Hexagonal TiAgZn from first principles

TiAgZn was modelled from HfAgZn (P-6m2) by replacing Hf by Ti.

The geometry is from r2SCAN (our DFT code, 500 eV cutoff) under symmetry constraints. Single-point runs followed with RPA@r2SCAN (VASP). Values from the hybrid HSE06 (our DFT code) and PBEsol (our DFT code) follow a separate relaxation.

Computing times, on virtual CPUs of a shared AMD EPYC server
Method | k-points | One run
r2SCAN (our DFT code) | 9×9×13 | 24 s on 1 CPU
r2SCAN (GPAW) | 9×9×13 | not given
PBEsol (our DFT code) | 9×9×13 | 20 s on 1 CPU
r2SCAN-L (VASP) | 9×9×13 | not given
LAK (VASP) | 9×9×13 | not given
HSE06 (our DFT code) | 7×7×11 | 38 s on 2 CPUs
RPA@r2SCAN (VASP) | n/a | not given
PBEsol+DMFT (w2dynamics) | 22×16×16 | not given
One run is the wall time to compute the 3-atom cell from scratch, at fixed geometry with those k-points, plus any analysis of its bands, orbitals and charges, which differs between methods. The RPA's time for a cell covers about twenty starts of its program, on the primitive cell and several k-meshes, which count as one run. DMFT's k-points and times are for primitive cells, which can have fewer atoms, and one run covers its bands and all the iterations of its loop.

The RPA's numerical error is about 5 meV per atom in a crystal with a clear gap and 15 in one without, or at times three times that, so it doesn't resolve smaller differences. The Fermi velocity is from interpolated bands, which at times puts it 10 to 20% too low. HSE06 tends to make a metal's bands too wide and its moments too large, so a GGA is often nearer to measurement. The density of states is a broadened average over interpolated bands, and can be 20% or more from the value at the Fermi level itself.

data_TiAgZn
_symmetry_space_group_name_H-M 'P-6m2'
_symmetry_Int_Tables_number 187
_cell_length_a 4.488
_cell_length_b 4.488
_cell_length_c 2.727
_cell_angle_alpha 90
_cell_angle_beta 90
_cell_angle_gamma 120
loop_
_atom_site_label
_atom_site_fract_x
_atom_site_fract_y
_atom_site_fract_z
Zn1 0.6667 0.3333 0.5
Ag1 0.3333 0.6667 0.5
Ti1 0 0 0

At 0 K, r2SCAN finds no imaginary vibration at the zone centre.

Property | r2SCAN | HSE06 | PBEsol | RPA@r2SCAN
Formation energy (eV/atom) | −0.040 | 0.011 | −0.085 | −0.026
Volume per atom (Å³) | 15.86 | 16.10 | 15.46 | n/a
Bulk modulus (GPa) | n/a | 110 | 123 | n/a
Density of states at E_F (states/eV per atom) | 0.65 | 0.46 | 0.64 | n/a
Shear modulus (GPa) | n/a | 38 | 40 | n/a
Debye temperature from elasticity (K) | n/a | 298 | 302 | n/a
Highest phonon at Γ (cm⁻¹) | 205 | 196 | 211 | n/a
Mean Fermi velocity (10⁵ m/s) | 3.5 | 4.4 | 3.4 | n/a

It has no band gap in r2SCAN, and the states at the Fermi level are mainly Ti d. It has none in HSE06 either. Dynamical mean-field theory (PBEsol+DMFT in w2dynamics; U = 3.7 eV and J = 0.57 eV on Ti d) describes the paramagnet at 600 K. Such results depend on U and J. The paramagnet is a Fermi liquid. It has a mass enhancement of 1.3 and no large unscreened d moment.